Relaxed structures from a DFT study of Hf on B's site in BAs (F-43m); Hf relaxed off the site

They can include metastable forms, forms that only their symmetry keeps from distorting, and reference structures, such as a clean host or a free molecule. Many lattices were held, and may come from another functional.

A supercell with the defect (32 As, 31 B and 1 Hf atoms, charge +1), relaxed in r2SCAN:
64
Lattice="0 9.573 0 -9.573 0 0 0 0 9.573" pbc="T T T"
B -7.227 7.227 0.006
Hf -0.598 0.598 0.598
As -3.596 1.171 1.172
As -5.933 3.629 1.189
As -1.171 3.596 1.172
As -3.629 5.933 1.189
As -8.361 5.971 1.199
As -5.971 8.361 1.199
As -8.018 1.359 1.36
As -1.359 8.018 1.36
B -9.513 2.42 2.42
B -4.765 2.391 2.392
B -7.162 4.786 2.394
B -2.391 4.765 2.392
B -4.786 7.162 2.394
B -2.42 9.513 2.42
B -9.541 7.075 2.474
B -7.076 9.541 2.474
As -5.933 1.188 3.63
As -1.171 1.171 3.596
As -8.358 3.622 3.622
As -3.584 3.584 3.585
As -1.188 5.933 3.63
As -5.985 5.985 3.604
As -8.365 8.365 3.6
As -3.622 8.357 3.622
B -7.162 2.394 4.786
B -2.391 2.391 4.766
B -9.559 4.809 4.81
B -4.784 4.784 4.785
B -7.181 7.181 4.809
B -2.394 7.162 4.786
B -9.557 9.557 4.792
B -4.809 9.559 4.809
As -3.629 1.188 5.934
As -1.188 3.629 5.934
As -8.361 1.198 5.971
As -5.985 3.603 5.986
As -8.386 6.017 6.018
As -3.603 5.985 5.986
As -6.017 8.386 6.018
As -1.198 8.361 5.971
B -9.541 2.474 7.076
B -2.474 9.541 7.076
B -7.227 0.006 7.228
B -4.786 2.394 7.162
B -7.181 4.808 7.181
B -2.394 4.786 7.162
B -4.808 7.181 7.181
B -0.006 7.227 7.228
As -1.359 1.359 8.019
As -5.971 1.198 8.361
As -8.365 3.599 8.365
As -3.622 3.622 8.358
As -6.017 6.017 8.387
As -1.198 5.971 8.361
As -3.6 8.365 8.365
As -8.499 8.499 8.5
B -2.42 2.42 9.514
B -7.076 2.473 9.542
B -2.474 7.075 9.542
B -9.557 4.791 9.557
B -4.809 4.809 9.56
B -4.791 9.557 9.557

A supercell with the defect (108 As, 107 B and 1 Hf atoms, charge +1), relaxed in r2SCAN:
216
Lattice="0 14.3596 0 -14.3596 0 0 0 0 14.3596" pbc="T T T"
B -9.566 0.004 0.004
B -9.587 9.587 0.002
B -0.004 9.567 0.003
B -12.01 12.011 0.017
Hf -0.577 0.585 0.576
As -8.368 1.198 1.198
As -3.599 1.168 1.17
As -5.977 3.587 1.189
As -1.168 3.6 1.168
As -10.697 3.658 1.194
As -13.152 5.99 1.195
As -8.355 5.998 1.196
As -3.587 5.977 1.189
As -10.764 8.375 1.2
As -5.998 8.356 1.197
As -1.198 8.368 1.198
As -13.155 10.75 1.206
As -3.656 10.698 1.196
As -8.375 10.764 1.2
As -10.749 13.154 1.206
As -5.99 13.152 1.195
As -12.789 1.363 1.362
As -1.362 12.796 1.361
B -14.301 2.414 2.413
B -9.551 2.401 2.399
B -4.775 2.39 2.39
B -11.948 4.801 2.39
B -7.168 4.786 2.391
B -2.39 4.775 2.39
B -14.356 7.176 2.392
B -9.564 7.181 2.394
B -4.786 7.169 2.391
B -11.958 9.561 2.401
B -7.181 9.564 2.394
B -2.4 9.551 2.399
B -4.801 11.948 2.391
B -9.56 11.958 2.401
B -2.418 14.297 2.417
B -7.176 14.356 2.393
B -14.334 11.848 2.491
B -11.848 14.331 2.492
As -5.977 1.188 3.587
As -1.171 1.168 3.599
As -13.139 3.616 3.616
As -8.361 3.594 3.594
As -3.583 3.583 3.583
As -10.76 5.99 3.597
As -5.978 5.978 3.59
As -1.189 5.977 3.586
As -13.159 8.366 3.598
As -8.375 8.375 3.596
As -3.594 8.361 3.594
As -10.764 10.763 3.594
As -5.991 10.758 3.597
As -13.149 13.147 3.607
As -3.618 13.136 3.618
As -8.367 13.158 3.598
As -10.698 1.195 3.656
As -1.196 10.698 3.656
B -11.949 2.392 4.8
B -7.168 2.393 4.785
B -2.391 2.39 4.775
B -14.351 4.798 4.797
B -9.564 4.788 4.787
B -4.782 4.782 4.781
B -11.959 7.181 4.792
B -7.176 7.177 4.786
B -2.392 7.169 4.785
B -14.354 9.531 4.826
B -9.571 9.571 4.793
B -4.788 9.564 4.787
B -2.391 11.948 4.801
B -11.955 11.955 4.8
B -7.18 11.959 4.793
B -14.34 14.34 4.799
B -9.531 14.353 4.826
B -4.799 14.351 4.798
As -13.153 1.195 5.989
As -8.356 1.197 5.998
As -3.588 1.188 5.977
As -10.76 3.598 5.99
As -5.978 3.59 5.978
As -1.189 3.587 5.976
As -13.156 5.993 5.993
As -8.373 5.985 5.985
As -3.59 5.978 5.978
As -10.768 8.38 5.991
As -5.986 8.372 5.985
As -1.197 8.356 5.997
As -13.16 10.76 5.995
As -8.38 10.768 5.992
As -3.598 10.758 5.991
As -10.761 13.159 5.995
As -5.994 13.156 5.993
As -1.196 13.152 5.99
B -14.356 2.393 7.175
B -9.564 2.396 7.18
B -4.786 2.393 7.168
B -11.959 4.794 7.18
B -7.176 4.787 7.176
B -2.392 4.786 7.168
B -14.356 7.188 7.186
B -9.57 7.183 7.181
B -4.787 7.177 7.176
B -11.963 9.576 7.192
B -7.182 9.571 7.182
B -2.394 9.564 7.18
B -14.357 11.961 7.185
B -9.576 11.963 7.192
B -4.793 11.959 7.18
B -11.961 14.357 7.185
B -7.187 14.356 7.187
B -2.393 14.356 7.176
As -10.764 1.199 8.374
As -5.999 1.197 8.356
As -1.198 1.198 8.368
As -13.159 3.599 8.365
As -8.375 3.596 8.375
As -3.594 3.594 8.361
As -10.768 5.992 8.379
As -5.985 5.985 8.373
As -1.197 5.998 8.355
As -13.164 8.387 8.387
As -8.38 8.38 8.38
As -3.596 8.375 8.375
As -10.776 10.775 8.392
As -5.992 10.768 8.38
As -1.2 10.764 8.374
As -13.163 13.163 8.38
As -8.388 13.164 8.388
As -3.599 13.158 8.366
B -14.353 4.828 9.529
B -4.827 14.353 9.53
B -9.586 0.003 9.586
B -0.004 0.004 9.565
B -11.958 2.402 9.559
B -7.181 2.396 9.564
B -2.399 2.401 9.55
B -9.57 4.794 9.57
B -4.787 4.788 9.564
B -11.962 7.194 9.575
B -7.182 7.183 9.57
B -2.394 7.181 9.563
B -9.578 9.578 9.577
B -4.793 9.571 9.57
B -0.002 9.587 9.586
B -11.975 11.976 9.59
B -7.193 11.963 9.575
B -2.401 11.958 9.56
As -13.155 1.206 10.748
As -3.657 1.195 10.697
As -1.194 3.658 10.696
As -1.206 13.154 10.749
As -8.375 1.199 10.764
As -10.763 3.595 10.763
As -5.99 3.598 10.759
As -13.159 5.996 10.759
As -8.38 5.992 10.767
As -3.597 5.99 10.759
As -10.776 8.392 10.775
As -5.992 8.38 10.768
As -1.2 8.375 10.764
As -13.179 10.798 10.798
As -8.392 10.775 10.775
As -3.595 10.763 10.763
As -10.798 13.179 10.797
As -5.996 13.159 10.76
B -14.331 2.494 11.845
B -2.492 14.331 11.847
B -4.801 2.392 11.948
B -2.39 4.801 11.948
B -12.01 0.018 12.009
B -9.56 2.402 11.958
B -11.954 4.802 11.953
B -7.18 4.794 11.958
B -14.356 7.186 11.96
B -9.575 7.194 11.962
B -4.793 7.181 11.958
B -11.975 9.591 11.975
B -7.193 9.576 11.962
B -2.401 9.561 11.958
B -9.591 11.976 11.975
B -4.801 11.955 11.954
B -0.017 12.011 12.01
B -7.185 14.357 11.96
As -1.362 1.363 12.789
As -13.147 3.608 13.147
As -3.617 3.617 13.138
As -3.607 13.147 13.148
As -10.749 1.206 13.154
As -5.99 1.195 13.152
As -8.366 3.599 13.158
As -10.76 5.996 13.159
As -5.993 5.993 13.156
As -1.195 5.99 13.152
As -13.163 8.38 13.163
As -8.387 8.387 13.164
As -3.599 8.366 13.159
As -1.207 10.75 13.155
As -10.798 10.798 13.179
As -5.996 10.76 13.159
As -8.38 13.163 13.163
As -13.279 13.278 13.279
B -2.414 2.414 14.301
B -11.846 2.494 14.331
B -14.339 4.801 14.338
B -2.491 11.848 14.334
B -4.8 14.34 14.339
B -7.175 2.393 14.355
B -9.53 4.828 14.352
B -4.797 4.798 14.35
B -11.96 7.186 14.356
B -7.186 7.188 14.356
B -2.393 7.176 14.355
B -4.826 9.531 14.353
B -7.185 11.961 14.356

A supercell with the defect (32 As, 31 B and 1 Hf atoms, charge +1), relaxed in HSE06 with r2SCAN's correction to the forces for the k-mesh:
64
Lattice="0 9.5368 0 -9.5368 0 0 0 0 9.5368" pbc="T T T"
B -7.199 7.202 0.002
Hf -0.601 0.603 0.599
As -3.582 1.164 1.164
As -5.911 3.614 1.182
As -1.166 3.581 1.165
As -8.329 5.947 1.192
As -3.616 5.909 1.182
As -5.949 8.327 1.192
As -7.985 1.355 1.355
As -1.357 7.982 1.356
B -9.474 2.411 2.406
B -4.745 2.382 2.377
B -2.379 4.747 2.377
B -7.132 4.767 2.381
B -4.765 7.135 2.381
B -2.407 9.477 2.406
B -9.501 7.049 2.462
B -7.047 9.504 2.462
As -5.91 1.183 3.614
As -1.166 1.164 3.581
As -8.326 3.607 3.607
As -3.571 3.569 3.569
As -1.184 5.909 3.614
As -5.962 5.961 3.588
As -8.333 8.331 3.585
As -3.608 8.324 3.607
B -2.379 2.381 4.743
B -7.132 2.385 4.763
B -9.52 4.792 4.788
B -4.764 4.766 4.762
B -2.383 7.135 4.763
B -7.152 7.154 4.787
B -9.519 9.521 4.77
B -4.789 9.523 4.788
As -8.329 1.192 5.947
As -3.615 1.183 5.909
As -1.184 3.614 5.909
As -1.194 8.327 5.947
As -5.962 3.588 5.961
As -8.355 5.994 5.994
As -3.59 5.961 5.961
As -5.995 8.353 5.994
B -9.501 2.466 7.045
B -2.464 9.504 7.045
B -4.765 2.385 7.131
B -7.152 4.791 7.15
B -2.383 4.767 7.131
B -4.788 7.154 7.15
B -7.199 0.006 7.197
B -0.004 7.202 7.198
As -1.357 1.355 7.982
As -5.949 1.193 8.327
As -8.333 3.585 8.331
As -3.608 3.607 8.324
As -1.194 5.947 8.327
As -3.587 8.332 8.331
As -5.995 5.994 8.353
As -8.471 8.47 8.469
B -2.408 2.411 9.473
B -7.047 2.466 9.5
B -9.519 4.774 9.517
B -4.79 4.791 9.519
B -2.464 7.049 9.5
B -4.772 9.521 9.517

A supercell with the defect (32 As, 31 B and 1 Hf atoms, charge +1), relaxed in PBEsol with r2SCAN's correction to the forces for the k-mesh:
64
Lattice="0 9.5552 0 -9.5552 0 0 0 0 9.5552" pbc="T T T"
B -7.219 7.222 0
Hf -0.627 0.63 0.625
As -3.589 1.166 1.166
As -5.921 3.62 1.185
As -1.167 3.587 1.165
As -3.621 5.92 1.185
As -8.343 5.958 1.192
As -5.959 8.341 1.193
As -7.998 1.351 1.353
As -1.353 7.997 1.352
B -9.493 2.412 2.409
B -4.754 2.385 2.382
B -7.146 4.776 2.385
B -2.383 4.755 2.381
B -4.773 7.147 2.385
B -2.409 9.495 2.407
B -9.517 7.063 2.466
B -7.059 9.518 2.467
As -5.921 1.185 3.62
As -1.168 1.166 3.588
As -8.341 3.614 3.613
As -3.577 3.576 3.576
As -1.186 5.92 3.619
As -5.974 5.972 3.595
As -8.348 8.347 3.591
As -3.614 8.339 3.612
B -7.146 2.39 4.772
B -2.383 2.385 4.752
B -9.537 4.803 4.798
B -4.772 4.774 4.771
B -2.387 7.147 4.771
B -7.165 7.167 4.796
B -9.536 9.538 4.779
B -4.799 9.539 4.797
As -3.622 1.185 5.92
As -1.186 3.62 5.92
As -8.343 1.193 5.958
As -5.974 3.596 5.972
As -8.37 6.008 6.009
As -3.597 5.972 5.972
As -1.195 8.341 5.957
As -6.009 8.369 6.007
B -4.773 2.39 7.145
B -9.517 2.469 7.059
B -2.387 4.776 7.144
B -2.469 9.518 7.058
B -7.217 0.004 7.215
B -7.166 4.8 7.164
B -4.798 7.167 7.163
B -0.002 7.222 7.217
As -1.355 1.351 7.996
As -5.959 1.193 8.341
As -8.349 3.59 8.347
As -3.615 3.614 8.34
As -1.194 5.959 8.341
As -3.592 8.347 8.346
As -6.01 6.008 8.369
As -8.503 8.505 8.501
B -2.41 2.412 9.491
B -7.06 2.469 9.515
B -9.536 4.783 9.534
B -4.8 4.803 9.535
B -2.467 7.063 9.515
B -4.78 9.538 9.534
